Relaxed structures: TiVSi4

Films of TiVSi4 with (001) faces were cut to different thicknesses. Each has the bulk's composition, and bare surfaces. Indices refer to the conventional cell of the ordered crystal (P2/c). The in-plane lattice was held at the bulk's, and all atoms relaxed.

The (001) surface of TiVSi4 (P2/c), 5.8 Å film, relaxed in LDA (GPAW):
12
Lattice="5.7901 0 0 0 4.6285 0 0 0 17.7854" pbc="T T F"
Si 1.202 1.596 6.532
Si 3.678 0.44 6.711
Ti 0.224 3.976 7.343
V 3.017 2.786 7.669
Si 5.118 1.721 8.26
Si 2.057 0.528 8.502
Si 4.222 4.1 9.283
Si 1.162 2.908 9.526
V 3.262 1.843 10.117
Ti 0.265 0.652 10.443
Si 2.601 4.189 11.074
Si 5.077 3.032 11.254

The (001) surface of TiVSi4 (P2/c), 8.7 Å film, relaxed in LDA (GPAW):
18
Lattice="5.7901 0 0 0 4.6285 0 0 0 20.6691" pbc="T T F"
Si 3.681 0.582 6.581
Si 1.224 1.688 6.556
Ti 0.207 4.056 7.382
V 3.067 2.904 7.577
Si 5.059 1.743 8.267
Si 2.187 0.577 8.459
Si 1.239 2.893 9.356
Si 4.15 4.06 9.373
Ti 0.306 0.615 10.335
V 3.201 1.785 10.335
Si 5.162 2.893 11.313
Si 2.252 4.06 11.296
Si 4.215 0.577 12.21
Si 1.342 1.743 12.402
V 3.334 2.904 13.092
Ti 0.405 4.056 13.287
Si 2.721 0.582 14.088
Si 5.177 1.688 14.114

The (001) surface of TiVSi4 (P2/c), 11.5 Å film, relaxed in LDA (GPAW):
24
Lattice="5.7901 0 0 0 4.6285 0 0 0 23.5528" pbc="T T F"
Si 3.698 0.547 6.571
Si 1.229 1.652 6.551
Ti 0.208 4.021 7.385
V 3.074 2.872 7.564
Si 5.066 1.709 8.259
Si 2.187 0.542 8.446
Si 1.245 2.854 9.356
Si 4.14 4.032 9.364
Ti 0.302 0.575 10.33
V 3.206 1.733 10.339
Si 5.148 2.885 11.284
Si 2.317 4.029 11.278
Si 4.206 0.6 12.275
Si 1.376 1.743 12.269
V 3.318 2.895 13.214
Ti 0.431 4.054 13.222
Si 2.384 0.597 14.189
Si 5.278 1.774 14.197
Si 4.336 4.087 15.107
Si 1.458 2.92 15.294
V 3.449 1.757 15.989
Ti 0.526 0.608 16.168
Si 5.295 2.976 17.002
Si 2.826 4.081 16.982
